Relaxed structures: HfTaVC2

In HfTaVC2, one C atom in 14 (next to 3 Ta and 3 V) was replaced by B or Si. All runs used one cell of 35 atoms, in which the atoms and the lattice relaxed.

HfTaVC2 (R3m), relaxed in r2SCAN:
{"group": "R3m", "cell": {"a": 3.13, "c": 22.079}, "sites": [["C", "3a", 0, 0, 0.3855], ["C", "3a", 0, 0, 0.6121], ["Hf", "3a", 0, 0, 0.7764], ["Ta", "3a", 0, 0, 0.2269], ["V", "3a", 0, 0, 0.9992]]}

B substituting for C (next to 3 Ta and 3 V) in HfTaVC2 (R3m), 1 in 14, relaxed in r2SCAN:
{"group": "R3", "cell": {"a": 8.29, "c": 22.114}, "sites": [["B", "3a", 0, 0, 0.2435], ["C", "3a", 0, 0, 0.4717], ["C", "9b", 0.047, 0.8096, 0.9118], ["C", "9b", 0.0476, 0.8088, 0.1383], ["C", "9b", 0.1428, 0.4287, 0.2451], ["C", "9b", 0.1433, 0.4287, 0.4716], ["Hf", "3a", 0, 0, 0.0815], ["Hf", "9b", 0.0481, 0.81, 0.7472], ["Hf", "9b", 0.1431, 0.4288, 0.081], ["Ta", "3a", 0, 0, 0.6301], ["Ta", "9b", 0.0484, 0.8066, 0.2978], ["Ta", "9b", 0.142, 0.4288, 0.6302], ["V", "3a", 0, 0, 0.8579], ["V", "9b", 0.0476, 0.8092, 0.5246], ["V", "9b", 0.1399, 0.425, 0.8574]]}

B substituting for C (next to 3 Ta and 3 V) in HfTaVC2 (R3m), 1 in 14, relaxed in PBEsol:
{"group": "R3", "cell": {"a": 8.232, "c": 21.969}, "sites": [["B", "3a", 0, 0, 0.1001], ["C", "3a", 0, 0, 0.3291], ["C", "9b", 0.0472, 0.8096, 0.7686], ["C", "9b", 0.0476, 0.8089, 0.9958], ["C", "9b", 0.1428, 0.4287, 0.1018], ["C", "9b", 0.1434, 0.4287, 0.329], ["Hf", "3a", 0, 0, 0.9389], ["Hf", "9b", 0.0481, 0.81, 0.6044], ["Hf", "9b", 0.1431, 0.4288, 0.9381], ["Ta", "3a", 0, 0, 0.4873], ["Ta", "9b", 0.0484, 0.8068, 0.155], ["Ta", "9b", 0.1421, 0.4288, 0.4874], ["V", "3a", 0, 0, 0.7151], ["V", "9b", 0.0475, 0.8091, 0.3818], ["V", "9b", 0.1392, 0.424, 0.7146]]}

Si substituting for C (next to 3 Ta and 3 V) in HfTaVC2 (R3m), 1 in 14, relaxed in r2SCAN:
{"group": "R3", "cell": {"a": 8.383, "c": 22.139}, "sites": [["C", "3a", 0, 0, 0.9574], ["C", "9b", 0.0431, 0.2355, 0.8498], ["C", "9b", 0.0524, 0.2381, 0.6246], ["C", "9b", 0.1378, 0.7158, 0.9569], ["C", "9b", 0.1459, 0.7136, 0.1828], ["Hf", "3a", 0, 0, 0.3419], ["Hf", "9b", 0.0482, 0.2371, 0.0146], ["Hf", "9b", 0.1436, 0.7164, 0.3482], ["Si", "3a", 0, 0, 0.1922], ["Ta", "3a", 0, 0, 0.7995], ["Ta", "9b", 0.0481, 0.2367, 0.4641], ["Ta", "9b", 0.1308, 0.7182, 0.7957], ["V", "3a", 0, 0, 0.5701], ["V", "9b", 0.0529, 0.2691, 0.2386], ["V", "9b", 0.1423, 0.7138, 0.5711]]}

Si substituting for C (next to 3 Ta and 3 V) in HfTaVC2 (R3m), 1 in 14, relaxed in PBEsol:
{"group": "R3", "cell": {"a": 8.327, "c": 21.979}, "sites": [["C", "3a", 0, 0, 0.6712], ["C", "9b", 0.0429, 0.2354, 0.5642], ["C", "9b", 0.054, 0.2377, 0.3391], ["C", "9b", 0.1386, 0.7158, 0.6702], ["C", "9b", 0.146, 0.7139, 0.8973], ["Hf", "3a", 0, 0, 0.0554], ["Hf", "9b", 0.0484, 0.2369, 0.7287], ["Hf", "9b", 0.1432, 0.7169, 0.0626], ["Si", "3a", 0, 0, 0.9104], ["Ta", "3a", 0, 0, 0.5135], ["Ta", "9b", 0.0486, 0.2365, 0.1781], ["Ta", "9b", 0.1331, 0.7178, 0.5103], ["V", "3a", 0, 0, 0.2845], ["V", "9b", 0.0541, 0.2736, 0.953], ["V", "9b", 0.142, 0.7135, 0.285]]}
